BaLuCuAlO5 (P4mm)

BaLuCuAlO5 was built from BaLuCuFeO5 (P4mm) by replacing Fe by Al.

How was it computed?
We optimised the atoms and lattice with plane-wave r2SCAN in VASP, keeping the symmetry. We then ran MVS (VASP) on the result. For comparison we relaxed it with PBEsol (VASP) and the machine-learned potential MACE-MPA-0.

Computing times, on virtual CPUs of a shared Intel Xeon server
Method | k-points | One run
r2SCAN (VASP) | 9×9×5 | not given
PBEsol (VASP) | 9×9×5 | not given
rSCAN (VASP) | 9×9×5 | not given
MVS (VASP) | 9×9×5 | not given
MACE-MPA-0 | n/a | under 1 s on 1 CPU
PBEsol+DMFT (w2dynamics) | 12×12×6 | 11 min on 8 CPUs
One run is the wall time to compute the 9-atom cell from scratch, at fixed geometry with those k-points, plus any analysis of its bands, orbitals and charges, which differs between methods. DMFT's k-points and times are for primitive cells, which can have fewer atoms, and one run covers its bands and all the iterations of its loop.

Optical values are for the mean permittivity over polarisations, from direct transitions, broadened by 0.1 eV or more, and lack excitons, local fields and phonons. They have a k-mesh of their own (16×16×8), which can leave them a few per cent off. Free electrons have Gaussian fillings of 0.2 eV here, and an assumed damping of 0.1 eV. In tests on transparent crystals, the index at 589 nm was typically 11% too high in PBEsol and 6% too high in r2SCAN. In tests on known metals, the reflectance of orange or red light was typically 5 points off, but up to 30 in coloured ones such as copper and gold. In tests on known crystals, the index and extinction at 193 nm were typically 0.1 off, and at times 0.6. MVS is the meta-GGA “made very simple”, a forerunner of SCAN. The density of states is a broadened average over interpolated bands, and can be 20% or more from the value at the Fermi level itself.

Where are the atoms?
The crystal is tetragonal (P4mm). Its primitive cell in POSCAR format:
BaLuCuAlO5
1.0
2.6659 0 2.6659
2.6659 0 -2.6659
0 7.7817 0
O Al Cu Ba Lu
5 1 1 1 1
Direct
0.5 0.5 0.9267
0.5 0 0.2801
0 0.5 0.2801
0.5 0 0.6393
0 0.5 0.6393
0.5 0.5 0.7017
0.5 0.5 0.2541
0 0 0.9903
0 0 0.4626

What does the calculation predict?
Property | Method and value
Formation energy (eV/atom) | r2SCAN gives −2.845, PBEsol gives −2.651
Volume per atom (Å³) | r2SCAN gives 12.29, PBEsol gives 12.08, MACE-MPA-0 gives 12.78
Reflectance at 589 nm (%) | r2SCAN gives 6.4, PBEsol gives 9.0, MVS gives 5.7
Refractive index at 589 nm | r2SCAN gives 1.66, PBEsol gives 1.84, MVS gives 1.60
Extinction coefficient at 193 nm | r2SCAN gives 0.44, PBEsol gives 0.66, MVS gives 0.35
Bulk modulus (GPa) | MACE-MPA-0 gives 107
Density of states at E_F (states/eV per atom) | r2SCAN gives 0.08, PBEsol gives 0.08, MVS gives 0.08

It has no band gap in r2SCAN, and the states at the Fermi level are mainly Cu d and O p. Dynamical mean-field theory (PBEsol+DMFT in w2dynamics; U = 9.4 eV and J = 0.98 eV on Cu d; a static U of 8 eV on O p; no 4f states) describes the paramagnet at 600 K. Such results depend on U and J, and some true Mott insulators stay metals. The paramagnet is a Fermi liquid. It has a mass enhancement of 3.4 and no large unscreened d moment.

What is known of its stability?
At 0 K, MACE-MPA-0 finds it unstable, with imaginary vibration in a supercell of 36 atoms (down to 61i cm⁻¹).